TmCuGe (P63mc)

This crystal was built from TmAuGe (P63mc) by replacing Au by Cu.

Method
Our DFT code relaxed the cell in PBEsol, with our DFT code's soft PAW datasets, plane waves to 420 eV, Gaussian smearing of 0.1 eV. That geometry also served for SCAN+rVV10 (VASP). A copy was also relaxed with the hybrid HSE06 (our DFT code) and the machine-learned potential SevenNet-l3i5.

Computing times, on virtual CPUs of a shared AMD EPYC server
Method | k-points | One run
PBEsol (our DFT code) | 10×10×6 | 2.2 min on 2 CPUs
SCAN+rVV10 (VASP) | 10×10×6 | not given
HISS (our DFT code) | 8×8×5 | 8.2 min on 12 CPUs
HSE06 (our DFT code) | 8×8×5 | 6.6 min on 16 CPUs
SevenNet-l3i5 | n/a | under 1 s on 1 CPU
One run is the wall time to compute the 6-atom cell from scratch, at fixed geometry with those k-points, plus any analysis of its bands, orbitals and charges, which differs between methods.

PBEsol: Without U the 4f levels lie too near the Fermi level. HSE06: An open 4f shell can settle in one of several states, which need not be the lowest. SCAN+rVV10: Without U the 4f levels lie too near the Fermi level. HSE06 tends to make a metal's bands too wide and its moments too large, so a GGA is often nearer to measurement. SCAN+rVV10 is the meta-GGA SCAN with nonlocal correlation for dispersion forces. The density of states is a broadened average over interpolated bands, and can be 20% or more from the value at the Fermi level itself. Bulk TmCuGe was computed with parallel spins. At its relaxed geometry under PBEsol, the lower of two antiparallel starts ends within 15 meV per magnetic atom, so the true order is left open.

Structure
The crystal is hexagonal (P63mc). Its primitive cell in extended XYZ format, in Å:
6
Lattice="4.1854 0 0 -2.0927 3.6247 0 0 0 7.228" pbc="T T T"
Ge 0 2.416 5.524
Ge 2.093 1.208 1.91
Tm 0 0 0.008
Tm 0 0 3.622
Cu 0 2.416 1.692
Cu 2.093 1.208 5.306

Properties
Property | Method and value
Formation energy (eV/atom) | PBEsol gives −0.608, SevenNet-l3i5 gives −0.686
Spin moment per atom (μB) | PBEsol gives 0.53, HSE06 gives 0.67, SCAN+rVV10 gives 0.60
Volume per atom (Å³) | PBEsol gives 18.28, SevenNet-l3i5 gives 18.34
Bulk modulus (GPa) | SevenNet-l3i5 gives 95
Density of states at E_F (states/eV per atom) | PBEsol gives 2.84, HSE06 gives 0.09, SCAN+rVV10 gives 1.66

It has no band gap in PBEsol, and the states at the Fermi level are mainly Tm f. It has none in HISS or HSE06 either.

Stability
At 0 K, SevenNet-l3i5 finds no imaginary vibration in a supercell of 24 atoms.